Relaxed structures: Mo2Se3Te

In Mo2Se3Te, every Mo atom was replaced by Ti, V, Sn or W. Each began in the structure of Mo2Se3Te, and the atoms and the lattice relaxed within its symmetry.

Ti2Se3Te (R3m), relaxed in r2SCAN+rVV10:
{"group": "R3m", "cell": {"a": 3.548, "c": 38.947}, "sites": [["Se", "3a", 0, 0, 0.2947], ["Se", "3a", 0, 0, 0.3761], ["Se", "3a", 0, 0, 0.7896], ["Te", "3a", 0, 0, 0.8765], ["Ti", "3a", 0, 0, 0.161], ["Ti", "3a", 0, 0, 0.6685]]}

V2Se3Te (R3m), spin-polarized, relaxed in r2SCAN+rVV10:
{"group": "R3m", "cell": {"a": 3.412, "c": 38.754}, "sites": [["Se", "3a", 0, 0, 0.2107], ["Se", "3a", 0, 0, 0.624], ["Se", "3a", 0, 0, 0.7045], ["Te", "3a", 0, 0, 0.1247], ["V", "3a", 0, 0, 0.3309], ["V", "3a", 0, 0, 0.8389]]}

Sn2Se3Te (R3m), unstable to distortion according to a learned potential, relaxed in r2SCAN+rVV10:
{"group": "R3m", "cell": {"a": 3.924, "c": 35.796}, "sites": [["Se", "3a", 0, 0, 0.2131], ["Se", "3a", 0, 0, 0.6224], ["Se", "3a", 0, 0, 0.7186], ["Sn", "3a", 0, 0, 0.3345], ["Sn", "3a", 0, 0, 0.8353], ["Te", "3a", 0, 0, 0.1098]]}

W2Se3Te (R3m), relaxed in r2SCAN+rVV10:
{"group": "R3m", "cell": {"a": 3.359, "c": 40.302}, "sites": [["Se", "3a", 0, 0, 0.2943], ["Se", "3a", 0, 0, 0.3759], ["Se", "3a", 0, 0, 0.7889], ["Te", "3a", 0, 0, 0.8761], ["W", "3a", 0, 0, 0.1627], ["W", "3a", 0, 0, 0.6684]]}

V2Se3Te (R3m), held on the lattice of Mo2Se3Te, spin-polarized, relaxed in rVV10:
{"group": "R3m", "cell": {"a": 3.42, "c": 40.017}, "sites": [["Se", "3a", 0, 0, 0.2961], ["Se", "3a", 0, 0, 0.376], ["Se", "3a", 0, 0, 0.7894], ["Te", "3a", 0, 0, 0.8748], ["V", "3a", 0, 0, 0.1608], ["V", "3a", 0, 0, 0.6693]]}

V2Se3Te (R3m), held on the lattice of Mo2Se3Te, spin-polarized, relaxed in r2SCAN+rVV10:
{"group": "R3m", "cell": {"a": 3.365, "c": 40.018}, "sites": [["Se", "3a", 0, 0, 0.2963], ["Se", "3a", 0, 0, 0.3751], ["Se", "3a", 0, 0, 0.7902], ["Te", "3a", 0, 0, 0.8744], ["V", "3a", 0, 0, 0.1614], ["V", "3a", 0, 0, 0.669]]}
